Relaxed structures: NbPdSi

In NbPdSi, one Pd atom in 8 was replaced by Ag or Au. All runs used one cell of 24 atoms, in which the atoms and the lattice relaxed.

NbPdSi (Pnma), relaxed in HSE12s:
{"group": "Pnma", "cell": {"a": 6.454, "b": 3.723, "c": 7.417}, "sites": [["Nb", "4c", 0.0268, 0.75, 0.8376], ["Pd", "4c", 0.1487, 0.75, 0.4372], ["Si", "4c", 0.2298, 0.25, 0.6309]]}

Ag substituting for Pd in NbPdSi (Pnma), 1 in 8, relaxed in r2SCAN:
24
Lattice="-6.479 -3.7418 0.0119 6.479 -3.7418 -0.0119 -0.014 -3.7418 7.511" pbc="T T T"
Ag -2.31 -2.806 0.489
Pd 4.221 -2.806 0.489
Si 1.683 -6.548 0.992
Si 1.78 -2.806 0.98
Nb -0.163 -4.648 1.218
Nb -0.163 -0.965 1.218
Nb -3.435 -4.663 2.563
Nb 3.044 -4.691 2.551
Si -1.495 -6.548 2.773
Si -1.468 -2.806 2.811
Pd 0.94 -6.548 3.293
Pd 0.973 -2.806 3.282
Pd -0.958 -8.414 4.222
Pd -0.958 -4.682 4.222
Si 1.48 -8.419 4.743
Si 1.48 -4.677 4.743
Nb -3.053 -6.548 4.96
Nb 3.408 -6.548 4.953
Nb 0.172 -10.29 6.273
Nb 0.129 -6.548 6.311
Si -1.761 -8.456 6.497
Si -1.761 -4.64 6.497
Pd -4.217 -8.423 7.033
Pd 2.262 -8.415 7.021

Ag substituting for Pd in NbPdSi (Pnma), 1 in 8, relaxed in PBEsol:
24
Lattice="-6.422 -3.7368 0.0099 6.422 -3.7368 -0.0099 -0.0117 -3.7368 7.4639" pbc="T T T"
Ag -2.283 -2.803 0.483
Pd 4.185 -2.803 0.482
Si 1.666 -6.539 0.979
Si 1.756 -2.803 0.971
Nb -0.163 -4.644 1.222
Nb -0.163 -0.961 1.222
Nb -3.404 -4.659 2.535
Nb 3.018 -4.683 2.525
Si -1.487 -6.539 2.757
Si -1.464 -2.803 2.795
Pd 0.936 -6.539 3.273
Pd 0.965 -2.803 3.264
Pd -0.951 -8.402 4.194
Pd -0.951 -4.677 4.194
Si 1.475 -8.407 4.71
Si 1.475 -4.671 4.71
Nb -3.026 -6.539 4.937
Nb 3.379 -6.539 4.936
Nb 0.173 -10.276 6.223
Nb 0.134 -6.539 6.258
Si -1.737 -8.442 6.462
Si -1.737 -4.637 6.462
Pd -4.179 -8.411 6.991
Pd 2.243 -8.404 6.982

Ag substituting for Pd in NbPdSi (Pnma), 1 in 8, relaxed in HSE06:
24
Lattice="-6.4748 -3.7183 0.0151 6.4748 -3.7183 -0.0151 -0.0177 -3.7183 7.4997" pbc="T T T"
Ag -2.31 -2.789 0.493
Pd 4.226 -2.789 0.492
Si 1.683 -6.507 0.997
Si 1.789 -2.789 0.982
Nb -0.155 -4.615 1.204
Nb -0.155 -0.962 1.204
Nb 3.038 -4.666 2.558
Nb -3.437 -4.63 2.573
Si -1.492 -6.507 2.764
Si -1.46 -2.789 2.802
Pd 0.937 -6.507 3.291
Pd 0.976 -2.789 3.279
Pd -0.96 -8.361 4.214
Pd -0.96 -4.653 4.214
Si 1.472 -8.367 4.741
Si 1.472 -4.647 4.741
Nb -3.049 -6.507 4.944
Nb 3.405 -6.507 4.931
Nb 0.16 -10.225 6.272
Nb 0.115 -6.507 6.317
Si -1.769 -8.406 6.479
Si -1.769 -4.608 6.479
Pd -4.222 -8.369 7.018
Pd 2.253 -8.363 7.003

Au substituting for Pd in NbPdSi (Pnma), 1 in 8, relaxed in r2SCAN:
24
Lattice="-6.4768 -3.7531 0.005 6.4768 -3.7531 -0.005 -0.0059 -3.7531 7.4955" pbc="T T T"
Au -2.264 -2.815 0.512
Pd 4.207 -2.815 0.483
Si 1.712 -6.568 0.981
Si 1.764 -2.815 0.977
Nb -0.16 -4.688 1.213
Nb -0.16 -0.941 1.213
Nb -3.427 -4.702 2.547
Nb 3.05 -4.681 2.542
Si -1.485 -6.568 2.76
Si -1.472 -2.815 2.837
Pd 0.962 -6.568 3.273
Pd 0.959 -2.815 3.271
Pd -0.958 -8.429 4.217
Pd -0.958 -4.707 4.217
Si 1.48 -8.445 4.727
Si 1.48 -4.691 4.727
Nb -3.064 -6.568 4.946
Nb 3.404 -6.568 4.957
Nb 0.169 -10.321 6.272
Nb 0.154 -6.568 6.287
Si -1.758 -8.479 6.485
Si -1.758 -4.657 6.485
Pd -4.213 -8.448 7.011
Pd 2.264 -8.441 7.006

Au substituting for Pd in NbPdSi (Pnma), 1 in 8, relaxed in PBEsol:
24
Lattice="-6.4197 -3.7483 0.0037 6.4197 -3.7483 -0.0037 -0.0044 -3.7483 7.451" pbc="T T T"
Au -2.242 -2.811 0.502
Pd 4.171 -2.811 0.478
Si 1.689 -6.559 0.971
Si 1.742 -2.811 0.968
Nb -0.161 -4.681 1.218
Nb -0.161 -0.942 1.218
Nb -3.396 -4.692 2.52
Nb 3.023 -4.679 2.516
Si -1.479 -6.559 2.747
Si -1.464 -2.811 2.822
Pd 0.954 -6.559 3.256
Pd 0.956 -2.811 3.253
Pd -0.951 -8.418 4.19
Pd -0.951 -4.7 4.19
Si 1.475 -8.434 4.696
Si 1.475 -4.685 4.696
Nb -3.035 -6.559 4.928
Nb 3.374 -6.559 4.939
Nb 0.172 -10.308 6.223
Nb 0.156 -6.559 6.238
Si -1.734 -8.469 6.451
Si -1.734 -4.65 6.451
Pd -4.177 -8.437 6.973
Pd 2.243 -8.43 6.969

Au substituting for Pd in NbPdSi (Pnma), 1 in 8, relaxed in HSE06:
24
Lattice="-6.4717 -3.7296 0.0067 6.4717 -3.7296 -0.0067 -0.0079 -3.7296 7.4827" pbc="T T T"
Au -2.26 -2.797 0.514
Pd 4.21 -2.797 0.487
Si 1.713 -6.527 0.985
Si 1.772 -2.797 0.98
Nb -0.153 -4.656 1.2
Nb -0.153 -0.938 1.2
Nb 3.046 -4.655 2.547
Nb -3.425 -4.669 2.553
Si -1.481 -6.527 2.751
Si -1.464 -2.797 2.828
Pd 0.961 -6.527 3.268
Pd 0.962 -2.797 3.266
Pd -0.96 -8.376 4.209
Pd -0.96 -4.678 4.209
Si 1.473 -8.392 4.725
Si 1.473 -4.662 4.725
Nb -3.061 -6.527 4.929
Nb 3.401 -6.527 4.936
Nb 0.159 -10.257 6.273
Nb 0.145 -6.527 6.289
Si -1.766 -8.429 6.467
Si -1.766 -4.624 6.467
Pd -4.216 -8.393 6.996
Pd 2.256 -8.391 6.989

Au substituting for Pd in NbPdSi (Pnma), 1 in 8, relaxed in HSE12s:
24
Lattice="-6.4733 -3.7183 0.0072 6.4733 -3.7183 -0.0072 -0.0084 -3.7183 7.4719" pbc="T T T"
Au -2.264 -2.789 0.51
Pd 4.209 -2.789 0.485
Si 1.713 -6.507 0.987
Si 1.774 -2.789 0.98
Nb -0.155 -4.641 1.196
Nb -0.155 -0.936 1.196
Nb 3.049 -4.641 2.545
Nb -3.424 -4.654 2.552
Si -1.479 -6.507 2.746
Si -1.46 -2.789 2.824
Pd 0.961 -6.507 3.262
Pd 0.963 -2.789 3.26
Pd -0.96 -8.35 4.204
Pd -0.96 -4.664 4.204
Si 1.47 -8.366 4.719
Si 1.47 -4.648 4.719
Nb -3.065 -6.507 4.919
Nb 3.399 -6.507 4.926
Nb 0.159 -10.225 6.265
Nb 0.146 -6.507 6.282
Si -1.767 -8.405 6.455
Si -1.767 -4.609 6.455
Pd -4.216 -8.366 6.988
Pd 2.258 -8.366 6.981
